Relaxed structures: GeSi2O6

Biaxial strain was applied to GeSi2O6 in the (001) plane. Positive strain is tensile. Indices refer to the conventional cell of the ordered crystal (C2). On the hexagonal axes of the simpler crystal in which Si and Ge aren't told apart, (001) is of the type {0001}. The atoms and the rest of the lattice relaxed, so that the only stress is the imposed one.

GeSi2O6 (C2), -0.8% biaxial strain in the (001) plane, relaxed in PBEsol (VASP):
{"group": "C2", "cell": {"a": 8.596, "b": 4.892, "c": 5.526, "beta": 90.57}, "sites": [["Ge", "2b", 0, 0.4634, 0.5], ["O", "4c", 0.061, 0.6675, 0.2605], ["O", "4c", 0.1477, 0.2536, 0.6106], ["O", "4c", 0.2108, 0.0779, 0.0587], ["Si", "4c", 0.2293, 0.7694, 0.1629]]}

GeSi2O6 (C2), -1.6% biaxial strain in the (001) plane, relaxed in PBEsol (VASP):
{"group": "C2", "cell": {"a": 8.527, "b": 4.852, "c": 5.542, "beta": 90.5}, "sites": [["Ge", "2b", 0, 0.4616, 0.5], ["O", "4c", 0.0589, 0.6662, 0.2587], ["O", "4c", 0.1491, 0.2503, 0.6099], ["O", "4c", 0.21, 0.0823, 0.0611], ["Si", "4c", 0.2286, 0.7704, 0.1627]]}

GeSi2O6 (C2), -2.4% biaxial strain in the (001) plane, other dimensions held, relaxed in PBEsol (VASP):
{"group": "C2", "cell": {"a": 8.458, "b": 4.813, "c": 5.511, "beta": 90.63}, "sites": [["Ge", "2b", 0, 0.459, 0.5], ["O", "4c", 0.0556, 0.6651, 0.2554], ["O", "4c", 0.1513, 0.2459, 0.6068], ["O", "4c", 0.2091, 0.0878, 0.0644], ["Si", "4c", 0.227, 0.7717, 0.1625]]}
